Relaxed structures: InAlPSb

One point defect at a time was put into InAlPSb: Al vacancy (site 3 of 4); P vacancy (site 1 of 4); P vacancy (site 2 of 4). The perfect cell has 32 atoms. Its lattice was held, and the atoms relaxed.

InAlPSb (Cm), relaxed in r2SCAN:
{"group": "Cm", "cell": {"a": 27.901, "b": 4.254, "c": 7.375, "beta": 94.74}, "sites": [["Al", "2a", 0.0073, 0, 0.9953], ["Al", "2a", 0.1359, 0.5, 0.8722], ["Al", "2a", 0.2476, 0, 0.7305], ["Al", "2a", 0.4907, 0, 0.5072], ["In", "2a", 0.1265, 0, 0.3799], ["In", "2a", 0.2439, 0.5, 0.2624], ["In", "2a", 0.3677, 0.5, 0.6125], ["In", "2a", 0.3796, 0, 0.1471], ["P", "2a", 0.1526, 0.5, 0.2047], ["P", "2a", 0.1619, 0, 0.7279], ["P", "2a", 0.2744, 0.5, 0.6012], ["P", "2a", 0.4046, 0, 0.4833], ["Sb", "2a", 0.0251, 0, 0.3504], ["Sb", "2a", 0.0395, 0.5, 0.8346], ["Sb", "2a", 0.2803, 0, 0.0793], ["Sb", "2a", 0.4132, 0.5, 0.9616]]}

InAlPSb (Cm), relaxed in PBEsol:
{"group": "Cm", "cell": {"a": 27.778, "b": 4.24, "c": 7.337, "beta": 94.64}, "sites": [["Al", "2a", 0.0078, 0, 0.9952], ["Al", "2a", 0.1365, 0.5, 0.8722], ["Al", "2a", 0.2477, 0, 0.7292], ["Al", "2a", 0.4903, 0, 0.5084], ["In", "2a", 0.1264, 0, 0.3807], ["In", "2a", 0.2435, 0.5, 0.2617], ["In", "2a", 0.3671, 0.5, 0.6123], ["In", "2a", 0.3799, 0, 0.1478], ["P", "2a", 0.1522, 0.5, 0.2056], ["P", "2a", 0.1619, 0, 0.7276], ["P", "2a", 0.2742, 0.5, 0.6003], ["P", "2a", 0.404, 0, 0.4846], ["Sb", "2a", 0.0248, 0, 0.3514], ["Sb", "2a", 0.0402, 0.5, 0.8338], ["Sb", "2a", 0.2804, 0, 0.0786], ["Sb", "2a", 0.4134, 0.5, 0.9606]]}

A neutral Al vacancy (site 3 of 4) in InAlPSb (Cm), 32-atom cell, relaxed in r2SCAN:
31
Lattice="0.6293 4.2544 -7.3482 -0.6293 4.2544 7.3482 13.9503 -2.1272 0.0374" pbc="T T T"
Al 7.467 2.187 -5.428
P 9.888 2.177 -5.369
In 4.019 4.231 -4.596
P 6.626 4.207 -4.318
P 2.98 2.067 -3.653
In 10.609 2.183 -2.782
Sb 13.437 2.114 -2.639
In 6.85 0.389 -1.824
In 7.135 3.968 -1.734
P 9.491 0.179 -1.484
P 9.719 4.278 -1.484
In 4.164 1.79 -1.358
In 3.414 6.262 -1.126
Sb 6.163 6.401 -0.654
Al 13.917 2.04 -0.064
Sb 2.644 3.871 -0.031
Sb 2.502 0.021 0.115
Al 10.032 0.053 0.9
Al 10.16 4.326 0.906
Sb 12.728 0.013 1.138
Sb 12.898 4.213 1.131
Sb 6.739 2.252 1.569
P 9.278 2.214 2.001
In 3.363 4.224 2.619
P 5.965 4.381 2.923
Al -0.117 2.147 3.546
Al -0.049 6.35 3.576
P 2.284 2.126 3.723
Sb 12.69 2.145 4.731
In 9.796 2.246 4.653
Al 13.176 2.161 7.313

A neutral Al vacancy (site 3 of 4) in InAlPSb (Cm), 32-atom cell, relaxed in PBEsol:
31
Lattice="0.62 4.2399 -7.3104 -0.62 4.2399 7.3104 13.8887 -2.1199 0.0495" pbc="T T T"
Al 7.417 2.181 -5.376
P 9.835 2.163 -5.327
In 4.005 4.228 -4.583
P 6.592 4.208 -4.287
P 2.99 2.074 -3.628
In 10.556 2.178 -2.761
Sb 13.376 2.115 -2.615
In 6.858 0.315 -1.818
In 7.061 3.925 -1.699
P 9.461 0.167 -1.476
P 9.643 4.252 -1.471
In 4.268 1.808 -1.377
In 3.351 6.255 -1.095
Sb 6.098 6.358 -0.626
Al 13.856 2.043 -0.045
Sb 2.639 3.821 -0.038
Sb 2.508 0.1 0.093
Al 9.968 0.049 0.912
Al 10.106 4.306 0.913
Sb 12.846 4.21 1.148
Sb 12.654 0.028 1.152
Sb 6.691 2.23 1.535
P 9.227 2.2 1.995
In 3.352 4.214 2.605
P 5.937 4.35 2.91
Al -0.101 2.149 3.526
Al -0.028 6.332 3.573
P 2.291 2.125 3.713
In 9.743 2.22 4.63
Sb 12.629 2.139 4.717
Al 13.124 2.174 7.292

A neutral P vacancy (site 1 of 4) in InAlPSb (Cm), 32-atom cell, relaxed in r2SCAN:
31
Lattice="0.6293 4.2544 -7.3482 -0.6293 4.2544 7.3482 13.9503 -2.1272 0.0374" pbc="T T T"
Al 14.526 2.108 -7.146
Sb 3.196 3.973 -7.091
Al 7.451 2.135 -5.446
P 9.879 2.133 -5.379
P 6.704 4.25 -4.446
In 4.054 4.302 -4.373
Al 0.615 2.13 -3.671
Al 0.459 6.367 -3.473
P 2.986 2.132 -3.437
In 10.592 2.125 -2.776
Sb 13.418 2.054 -2.403
In 3.213 6.384 -2.137
In 7.288 4.301 -1.947
P 9.8 4.258 -1.468
P 9.815 -0.006 -1.447
In 3.369 2.134 -0.922
Sb 5.867 6.381 -0.712
Sb 6.155 2.13 -0.583
Al 13.88 2.143 0.196
Sb 2.555 4.543 0.259
Al 10.159 0 0.99
Al 10.104 4.254 0.974
Sb 12.762 4.256 1.311
Sb 12.888 -0.004 1.386
Al 6.907 2.124 1.974
P 9.31 2.121 2.032
P 6.094 4.266 2.906
In 3.433 4.205 2.984
In 10.024 2.126 4.604
Sb 12.837 2.189 4.952
In 6.665 4.21 5.413

A neutral P vacancy (site 1 of 4) in InAlPSb (Cm), 32-atom cell, relaxed in PBEsol:
31
Lattice="0.62 4.2399 -7.3104 -0.62 4.2399 7.3104 13.8887 -2.1199 0.0495" pbc="T T T"
Al 14.47 2.096 -7.096
Sb 3.202 3.906 -7.063
Al 7.403 2.13 -5.397
P 9.828 2.128 -5.338
P 6.662 4.24 -4.404
In 4.032 4.293 -4.351
Al 0.622 2.123 -3.666
Al 0.493 6.34 -3.461
P 2.988 2.123 -3.416
In 10.54 2.119 -2.754
Sb 13.362 2.044 -2.382
In 3.185 6.364 -2.19
In 7.243 4.3 -1.914
P 9.75 4.246 -1.456
P 9.773 -0.008 -1.436
In 3.318 2.123 -0.897
Sb 5.786 6.362 -0.684
Sb 6.106 2.125 -0.57
Al 13.833 2.145 0.209
Sb 2.572 4.577 0.246
Al 10.119 0 0.996
Al 10.043 4.238 0.981
Sb 12.692 4.244 1.31
Sb 12.844 -0.003 1.39
Al 6.872 2.116 1.977
P 9.272 2.11 2.035
P 6.067 4.247 2.912
In 3.427 4.188 2.964
In 9.992 2.117 4.588
Sb 12.799 2.179 4.933
In 6.635 4.185 5.412

A neutral P vacancy (site 2 of 4) in InAlPSb (Cm), 32-atom cell, spin-polarized, relaxed in r2SCAN:
31
Lattice="0.6293 4.2544 -7.3482 -0.6293 4.2544 7.3482 13.9503 -2.1272 0.0374" pbc="T T T"
Al 7.453 2.111 -5.303
P 9.87 2.12 -5.322
In 4.028 4.224 -4.477
P 6.651 4.199 -4.274
P 2.986 2.112 -3.415
In 10.7 2.096 -2.732
Sb 13.504 2.133 -2.571
In 7.307 0.071 -1.78
In 7.292 4.186 -1.777
P 9.835 -0.079 -1.58
P 9.835 4.307 -1.606
In 3.451 6.365 -1.076
In 3.594 2.133 -0.931
Sb 6.175 6.384 -0.532
Sb 6.338 2.124 -0.221
Al 13.756 2.107 0.034
Sb 2.381 -0.012 0.261
Sb 2.412 4.259 0.339
Al 10.299 4.734 0.669
Al 10.148 -0.26 0.784
Sb 12.767 -0.039 1.189
Sb 12.839 4.279 1.217
Al 7.068 2.099 2.402
In 3.456 4.267 2.918
P 6.05 4.277 3.077
Al -0.084 2.172 3.598
Al -0.047 6.335 3.671
P 2.309 2.129 3.803
In 9.564 2.124 4.065
Sb 12.549 2.123 4.63
Al 13.094 2.135 7.224

A neutral P vacancy (site 2 of 4) in InAlPSb (Cm), 32-atom cell, spin-polarized, relaxed in PBEsol:
31
Lattice="0.62 4.2399 -7.3104 -0.62 4.2399 7.3104 13.8887 -2.1199 0.0495" pbc="T T T"
Al 7.414 2.076 -5.271
P 9.817 2.141 -5.27
In 4.022 4.205 -4.459
P 6.63 4.163 -4.256
Al 0.606 2.071 -3.646
P 3.007 2.088 -3.404
In 10.655 2.085 -2.709
Sb 13.457 2.129 -2.544
In 7.28 0.07 -1.802
In 7.252 4.175 -1.764
P 9.792 4.294 -1.595
P 9.797 -0.07 -1.546
In 3.417 6.348 -1.065
In 3.568 2.125 -0.925
Sb 6.141 6.374 -0.533
Sb 6.301 2.102 -0.232
Al 13.676 2.084 0.059
Sb 2.337 -0.004 0.267
Sb 2.392 4.244 0.348
Al 10.26 4.752 0.673
Al 9.994 -0.125 0.851
Sb 12.644 -0.031 1.218
Sb 12.78 4.259 1.244
Al 7.114 2.022 2.355
In 3.485 4.231 2.897
P 6.068 4.204 3.025
Al -0.066 2.169 3.571
P 2.321 2.116 3.778
In 9.548 2.121 4.074
Sb 12.491 2.118 4.613
Al 12.993 2.141 7.208
